Relaxed structures: SnSi3

Superlattices of SnSi3 and GeSi3 were built with (0001) interfaces. Each has n planes of Sn and then n of Ge, and n was varied. Each stands free: its atoms and lattice relaxed, so the two kinds of layer share one in-plane lattice. The two pure crystals are given unstrained, in the same structure.

SnGeSi6 (P3m1), 1 + 1 superlattice, relaxed in PBEsol (VASP):
{"group": "P3m1", "cell": {"a": 3.935, "c": 13.062}, "sites": [["Ge", "1a", 0, 0, 0.4686], ["Si", "1a", 0, 0, 0.2836], ["Si", "1a", 0, 0, 0.7677], ["Si", "1b", "1/3", "2/3", 0.0466], ["Si", "1b", "1/3", "2/3", 0.2266], ["Si", "1b", "1/3", "2/3", 0.5299], ["Si", "1b", "1/3", "2/3", 0.7112], ["Sn", "1a", 0, 0, 0.9659]]}

SnGeSi6 (P3m1), 1 + 1 superlattice, relaxed in LDA (CP2K):
{"group": "P3m1", "cell": {"a": 3.898, "c": 12.933}, "sites": [["Ge", "1a", 0, 0, 0.4685], ["Si", "1a", 0, 0, 0.2835], ["Si", "1a", 0, 0, 0.7688], ["Si", "1b", "1/3", "2/3", 0.0453], ["Si", "1b", "1/3", "2/3", 0.2258], ["Si", "1b", "1/3", "2/3", 0.5299], ["Si", "1b", "1/3", "2/3", 0.7115], ["Sn", "1a", 0, 0, 0.9667]]}

SnGeSi6 (P3m1), 2 + 2 superlattice, relaxed in PBEsol (VASP):
{"group": "P3m1", "cell": {"a": 3.936, "c": 26.11}, "sites": [["Ge", "1a", 0, 0, 0.2381], ["Ge", "1a", 0, 0, 0.4805], ["Si", "1a", 0, 0, 0.1456], ["Si", "1a", 0, 0, 0.388], ["Si", "1a", 0, 0, 0.63], ["Si", "1a", 0, 0, 0.8877], ["Si", "1b", "1/3", "2/3", 0.027], ["Si", "1b", "1/3", "2/3", 0.1171], ["Si", "1b", "1/3", "2/3", 0.2688], ["Si", "1b", "1/3", "2/3", 0.3595], ["Si", "1b", "1/3", "2/3", 0.5111], ["Si", "1b", "1/3", "2/3", 0.6018], ["Si", "1b", "1/3", "2/3", 0.7694], ["Si", "1b", "1/3", "2/3", 0.8594], ["Sn", "1a", 0, 0, 0.7291], ["Sn", "1a", 0, 0, 0.9868]]}

SnGeSi6 (P3m1), 2 + 2 superlattice, relaxed in LDA (CP2K):
{"group": "P3m1", "cell": {"a": 3.899, "c": 25.852}, "sites": [["Ge", "1a", 0, 0, 0.2378], ["Ge", "1a", 0, 0, 0.4807], ["Si", "1a", 0, 0, 0.1453], ["Si", "1a", 0, 0, 0.3882], ["Si", "1a", 0, 0, 0.6308], ["Si", "1a", 0, 0, 0.888], ["Si", "1b", "1/3", "2/3", 0.0262], ["Si", "1b", "1/3", "2/3", 0.1165], ["Si", "1b", "1/3", "2/3", 0.2685], ["Si", "1b", "1/3", "2/3", 0.3594], ["Si", "1b", "1/3", "2/3", 0.5113], ["Si", "1b", "1/3", "2/3", 0.6022], ["Si", "1b", "1/3", "2/3", 0.769], ["Si", "1b", "1/3", "2/3", 0.8593], ["Sn", "1a", 0, 0, 0.7298], ["Sn", "1a", 0, 0, 0.9869]]}

SnGeSi6 (P3m1), 3 + 3 superlattice, relaxed in PBEsol (VASP):
{"group": "P3m1", "cell": {"a": 3.935, "c": 39.184}, "sites": [["Ge", "1a", 0, 0, 0.1612], ["Ge", "1a", 0, 0, 0.3229], ["Ge", "1a", 0, 0, 0.4846], ["Si", "1a", 0, 0, 0.0995], ["Si", "1a", 0, 0, 0.2612], ["Si", "1a", 0, 0, 0.4229], ["Si", "1a", 0, 0, 0.5842], ["Si", "1a", 0, 0, 0.756], ["Si", "1a", 0, 0, 0.9276], ["Si", "1b", "1/3", "2/3", 0.0205], ["Si", "1b", "1/3", "2/3", 0.0805], ["Si", "1b", "1/3", "2/3", 0.1817], ["Si", "1b", "1/3", "2/3", 0.2421], ["Si", "1b", "1/3", "2/3", 0.3434], ["Si", "1b", "1/3", "2/3", 0.4038], ["Si", "1b", "1/3", "2/3", 0.505], ["Si", "1b", "1/3", "2/3", 0.5654], ["Si", "1b", "1/3", "2/3", 0.6771], ["Si", "1b", "1/3", "2/3", 0.7371], ["Si", "1b", "1/3", "2/3", 0.8488], ["Si", "1b", "1/3", "2/3", 0.9087], ["Sn", "1a", 0, 0, 0.6503], ["Sn", "1a", 0, 0, 0.822], ["Sn", "1a", 0, 0, 0.9936]]}

SnGeSi6 (P3m1), 3 + 3 superlattice, relaxed in LDA (CP2K):
{"group": "P3m1", "cell": {"a": 3.898, "c": 38.795}, "sites": [["Ge", "1a", 0, 0, 0.1608], ["Ge", "1a", 0, 0, 0.3229], ["Ge", "1a", 0, 0, 0.4849], ["Si", "1a", 0, 0, 0.0992], ["Si", "1a", 0, 0, 0.2612], ["Si", "1a", 0, 0, 0.4231], ["Si", "1a", 0, 0, 0.5849], ["Si", "1a", 0, 0, 0.7563], ["Si", "1a", 0, 0, 0.9276], ["Si", "1b", "1/3", "2/3", 0.0197], ["Si", "1b", "1/3", "2/3", 0.0799], ["Si", "1b", "1/3", "2/3", 0.1813], ["Si", "1b", "1/3", "2/3", 0.2419], ["Si", "1b", "1/3", "2/3", 0.3433], ["Si", "1b", "1/3", "2/3", 0.4039], ["Si", "1b", "1/3", "2/3", 0.5053], ["Si", "1b", "1/3", "2/3", 0.5658], ["Si", "1b", "1/3", "2/3", 0.6771], ["Si", "1b", "1/3", "2/3", 0.7372], ["Si", "1b", "1/3", "2/3", 0.8484], ["Si", "1b", "1/3", "2/3", 0.9085], ["Sn", "1a", 0, 0, 0.6509], ["Sn", "1a", 0, 0, 0.8223], ["Sn", "1a", 0, 0, 0.9936]]}
